Ca2La4Pd5Pt (I4/mmm)

This crystal was derived from CaLa2Pd3 (P4/mmm) by replacing 16.7% of the Pd by Pt in an ordered pattern.

Method
The DFT code relaxed the cell in r2SCAN, with the DFT code's soft PAW datasets, plane waves to 500 eV, Gaussian smearing of 0.1 eV. A copy was also relaxed with the hybrid HSE06, PBEsol and the machine-learned potential PET-OMat-S.

Computing times, on virtual CPUs of a shared Intel Xeon server
Method | k-points | One run
r2SCAN | 6×6×6 | 4 min on 2 CPUs
PBEsol | 6×6×6 | 4.3 min on 1 CPU
r2SCAN+SOC | 6×6×6 | 3.6 min on 4 CPUs
HSE06 | 6×6×6 | 5.1 min on 12 CPUs
HISS | 6×6×6 | 6.9 min on 12 CPUs
PET-OMat-S | n/a | under 1 s on 1 CPU
One run is the wall time to compute the 12-atom cell from scratch, at fixed geometry with those k-points, plus any analysis of its bands, orbitals and charges, which differs between methods.

HSE06 tends to make a metal's bands too wide and its moments too large, so a GGA is often nearer to measurement. The density of states is a broadened average over interpolated bands, and can be 20% or more from the value at the Fermi level itself.

Structure
{"space_group": "I4/mmm (No. 139)", "abc_angstrom": [5.133, 5.133, 21.62], "angles": [90, 90, 90], "sites": [["Ca", "4d", 0, 0.5, 0.25], ["Pt", "2b", 0, 0, 0.5], ["Pd", "2a", 0, 0, 0], ["Pd", "4e", 0, 0, 0.3333], ["Pd", "4e", 0, 0, 0.1652], ["La", "8g", 0, 0.5, 0.085]]}

Stability
At 0 K, PET-OMat-S finds no imaginary vibration in a supercell of 48 atoms. Its r2SCAN energy of mixing from CaLa2Pd3 and CaLa2Pt3 in the P4/mmm structure is −6 meV/atom.

Properties
Property | r2SCAN | HSE06 | PBEsol | PET-OMat-S
Formation energy (eV/atom) | −0.819 | −0.905 | −0.737 | −0.803
Volume per atom (Å³) | 23.74 | 24.09 | 22.88 | 24.17
Bulk modulus (GPa) | n/a | n/a | 68 | 59
Density of states within 0.4 eV of E_F (states/eV per atom) | 0.56 | 0.48 | 0.61 | n/a
Shear modulus (GPa) | n/a | n/a | 22 | 19
Debye temperature from elasticity (K) | n/a | n/a | 194 | 181

It has no band gap in r2SCAN. It has none in HSE06 or HISS either.